Trigonal Pb3Cl3IBr2 from first principles

This crystal was derived from CaClI (P3m1) by replacing Ca by Pb, then replacing 66.7% of the I by Br in an ordered pattern.

Method
Structure relaxed by r2SCAN+rVV10 in our DFT code. Also run on that structure: the hybrid HSE06 (VASP). Relaxed separately: rVV10 (our DFT code).

Computing times, on virtual CPUs of a shared AMD EPYC server
Method | k-points | One run
r2SCAN+rVV10 (our DFT code) | 4×4×4 | 49 s on 1 CPU
rVV10 (our DFT code) | 4×4×4 | 28 s on 1 CPU
HSE06 (VASP) | 2×2×2 | not given
HSE06+BSE (VASP) | 4×4×4 | not given
One run is the wall time to compute the 9-atom cell from scratch, at fixed geometry with those k-points, plus any analysis of its bands, orbitals and charges, which differs between methods. The time of a method with +BSE in its name includes its semilocal bands and screening, but not the run whose gap it borrows.

Spin-orbit coupling is left out of the properties listed below, though the crystal holds I and Pb. The formation energy's elemental references include the Br2 molecule and the I2 molecule.

Properties
Band gap (eV): r2SCAN+rVV10 gives 2.89, HSE06 gives 3.42, rVV10 gives 2.30
Formation energy (eV/atom): r2SCAN+rVV10 gives −1.259, rVV10 gives −1.215
Volume per atom (Å³): r2SCAN+rVV10 gives 34.15, rVV10 gives 34.32
Bulk modulus (GPa): rVV10 gives 18
Harmonic-mean electron mass (m_e): r2SCAN+rVV10 gives 0.456, rVV10 gives 0.413

In r2SCAN+rVV10 the gap is indirect; the valence edge is mainly Cl p, I p and Br p; the conduction edge is mainly Pb p. Local-orbital LDA in the program SIESTA disagrees on the volume per atom, giving 31.37 Å³. Excitons were added by the Bethe-Salpeter equation (HSE06+BSE, in VASP), on r2SCAN bands moved rigidly to the gap of HSE06. The equation's k-mesh and limited bands can put its refractive index 5% off, or 10% near the absorption edge. HSE06's gap is often 1 to 3 eV too narrow in a wide-gap crystal, and about 1 eV in a thin film, which puts the excitons too low by as much, and an index up to 15% too high. In HSE06+BSE, the mean refractive index at 589 nm is 2.48.

Stability
At 0 K, r2SCAN+rVV10 finds no imaginary vibration at the zone centre.

Structure
The crystal is trigonal (R3). Its primitive cell in fractional coordinates:
a, b, c = 7.533, 7.533, 7.533 Å; α, β, γ = 60.74°, 60.74°, 60.74°
Cl 0.9366 0.5874 0.2533
Cl 0.254 0.92 0.6033
Cl 0.5866 0.27 0.9207
Pb 0.9989 0.0074 0.0047
Pb 0.338 0.3322 0.3407
Pb 0.6741 0.6714 0.6656
Br 0.7641 0.0974 0.4308
Br 0.0956 0.429 0.7623
I 0.4422 0.7755 0.1089